Relaxed structures: Pt2In3

In Pt2In3, one In atom in 18 (11-fold site) was replaced by Hg or Tl. All runs used one cell of 30 atoms, in which the atoms and the lattice relaxed.

Hg substituting for In (11-fold site) in Pt2In3 (P-3m1), 1 in 18, relaxed in r2SCAN:
{"group": "P31m", "cell": {"a": 7.902, "c": 11.17}, "sites": [["Hg", "1a", 0, 0, 0.3233], ["In", "1a", 0, 0, 0.8241], ["In", "2b", "1/3", "2/3", 0.324], ["In", "2b", "1/3", "2/3", 0.8255], ["In", "3c", 0, 0.3279, 0.1769], ["In", "3c", 0, 0.3353, 0.675], ["In", "3c", 0, 0.6648, 0.0008], ["In", "3c", 0, 0.6745, 0.4972], ["Pt", "1a", 0, 0, 0.0741], ["Pt", "1a", 0, 0, 0.5831], ["Pt", "2b", "1/3", "2/3", 0.0816], ["Pt", "2b", "1/3", "2/3", 0.5825], ["Pt", "3c", 0, 0.3333, 0.9185], ["Pt", "3c", 0, 0.3477, 0.421]]}

Hg substituting for In (11-fold site) in Pt2In3 (P-3m1), 1 in 18, relaxed in PBEsol:
{"group": "P31m", "cell": {"a": 7.866, "c": 11.097}, "sites": [["Hg", "1a", 0, 0, 0.3228], ["In", "1a", 0, 0, 0.8231], ["In", "2b", "1/3", "2/3", 0.3233], ["In", "2b", "1/3", "2/3", 0.8247], ["In", "3c", 0, 0.3274, 0.1778], ["In", "3c", 0, 0.3352, 0.6758], ["In", "3c", 0, 0.6649, 0.0008], ["In", "3c", 0, 0.674, 0.4969], ["Pt", "1a", 0, 0, 0.073], ["Pt", "1a", 0, 0, 0.5812], ["Pt", "2b", "1/3", "2/3", 0.08], ["Pt", "2b", "1/3", "2/3", 0.5807], ["Pt", "3c", 0, 0.3333, 0.9203], ["Pt", "3c", 0, 0.3464, 0.4225]]}

Hg substituting for In (11-fold site) in Pt2In3 (P-3m1), 1 in 18, relaxed in r2SCAN+SOC:
{"group": "P31m", "cell": {"a": 7.9, "c": 11.137}, "sites": [["Hg", "1a", 0, 0, 0.6769], ["In", "1a", 0, 0, 0.1764], ["In", "2b", "1/3", "2/3", 0.1748], ["In", "2b", "1/3", "2/3", 0.6763], ["In", "3c", 0, 0.3258, 0.503], ["In", "3c", 0, 0.3351, 0.9992], ["In", "3c", 0, 0.6648, 0.3247], ["In", "3c", 0, 0.6724, 0.8226], ["Pt", "1a", 0, 0, 0.4181], ["Pt", "1a", 0, 0, 0.9262], ["Pt", "2b", "1/3", "2/3", 0.4183], ["Pt", "2b", "1/3", "2/3", 0.9191], ["Pt", "3c", 0, 0.6528, 0.5784], ["Pt", "3c", 0, 0.6667, 0.0805]]}

Hg substituting for In (11-fold site) in Pt2In3 (P-3m1), 1 in 18, relaxed in HSE06:
{"group": "P31m", "cell": {"a": 7.904, "c": 11.137}, "sites": [["Hg", "1a", 0, 0, 0.6782], ["In", "1a", 0, 0, 0.1772], ["In", "2b", "1/3", "2/3", 0.1756], ["In", "2b", "1/3", "2/3", 0.6769], ["In", "3c", 0, 0.3261, 0.503], ["In", "3c", 0, 0.335, 0.9992], ["In", "3c", 0, 0.6647, 0.3238], ["In", "3c", 0, 0.6721, 0.822], ["Pt", "1a", 0, 0, 0.4192], ["Pt", "1a", 0, 0, 0.9282], ["Pt", "2b", "1/3", "2/3", 0.4196], ["Pt", "2b", "1/3", "2/3", 0.9206], ["Pt", "3c", 0, 0.6537, 0.5768], ["Pt", "3c", 0, 0.6664, 0.0791]]}

Tl substituting for In (11-fold site) in Pt2In3 (P-3m1), 1 in 18, relaxed in r2SCAN:
{"group": "P31m", "cell": {"a": 7.92, "c": 11.167}, "sites": [["In", "1a", 0, 0, 0.8251], ["In", "2b", "1/3", "2/3", 0.3251], ["In", "2b", "1/3", "2/3", 0.8255], ["In", "3c", 0, 0.3345, 0.6749], ["In", "3c", 0, 0.3359, 0.1744], ["In", "3c", 0, 0.6665, 0.9994], ["In", "3c", 0, 0.67, 0.5014], ["Pt", "1a", 0, 0, 0.0761], ["Pt", "1a", 0, 0, 0.5836], ["Pt", "2b", "1/3", "2/3", 0.081], ["Pt", "2b", "1/3", "2/3", 0.5823], ["Pt", "3c", 0, 0.3337, 0.9183], ["Pt", "3c", 0, 0.3428, 0.4197], ["Tl", "1a", 0, 0, 0.3231]]}

Tl substituting for In (11-fold site) in Pt2In3 (P-3m1), 1 in 18, relaxed in PBEsol:
{"group": "P31m", "cell": {"a": 7.882, "c": 11.1}, "sites": [["In", "1a", 0, 0, 0.8239], ["In", "2b", "1/3", "2/3", 0.3245], ["In", "2b", "1/3", "2/3", 0.8248], ["In", "3c", 0, 0.3345, 0.6758], ["In", "3c", 0, 0.3357, 0.1752], ["In", "3c", 0, 0.6664, 0.9994], ["In", "3c", 0, 0.6696, 0.5013], ["Pt", "1a", 0, 0, 0.0745], ["Pt", "1a", 0, 0, 0.5815], ["Pt", "2b", "1/3", "2/3", 0.0795], ["Pt", "2b", "1/3", "2/3", 0.5809], ["Pt", "3c", 0, 0.3336, 0.92], ["Pt", "3c", 0, 0.3415, 0.4213], ["Tl", "1a", 0, 0, 0.3222]]}

Tl substituting for In (11-fold site) in Pt2In3 (P-3m1), 1 in 18, relaxed in r2SCAN+SOC:
{"group": "P31m", "cell": {"a": 7.916, "c": 11.139}, "sites": [["In", "1a", 0, 0, 0.8245], ["In", "2b", "1/3", "2/3", 0.3249], ["In", "2b", "1/3", "2/3", 0.8253], ["In", "3c", 0, 0.3344, 0.6753], ["In", "3c", 0, 0.3358, 0.1747], ["In", "3c", 0, 0.6665, 0.9994], ["In", "3c", 0, 0.6695, 0.5013], ["Pt", "1a", 0, 0, 0.0758], ["Pt", "1a", 0, 0, 0.5822], ["Pt", "2b", "1/3", "2/3", 0.0804], ["Pt", "2b", "1/3", "2/3", 0.5817], ["Pt", "3c", 0, 0.3336, 0.9191], ["Pt", "3c", 0, 0.3418, 0.4202], ["Tl", "1a", 0, 0, 0.3227]]}

Tl substituting for In (11-fold site) in Pt2In3 (P-3m1), 1 in 18, relaxed in HSE06:
{"group": "P31m", "cell": {"a": 7.925, "c": 11.121}, "sites": [["In", "1a", 0, 0, 0.8235], ["In", "2b", "1/3", "2/3", 0.3243], ["In", "2b", "1/3", "2/3", 0.8245], ["In", "3c", 0, 0.3344, 0.6761], ["In", "3c", 0, 0.3362, 0.1756], ["In", "3c", 0, 0.6665, 0.9993], ["In", "3c", 0, 0.6693, 0.5013], ["Pt", "1a", 0, 0, 0.0741], ["Pt", "1a", 0, 0, 0.5803], ["Pt", "2b", "1/3", "2/3", 0.0789], ["Pt", "2b", "1/3", "2/3", 0.5801], ["Pt", "3c", 0, 0.3335, 0.9208], ["Pt", "3c", 0, 0.3411, 0.4219], ["Tl", "1a", 0, 0, 0.3216]]}
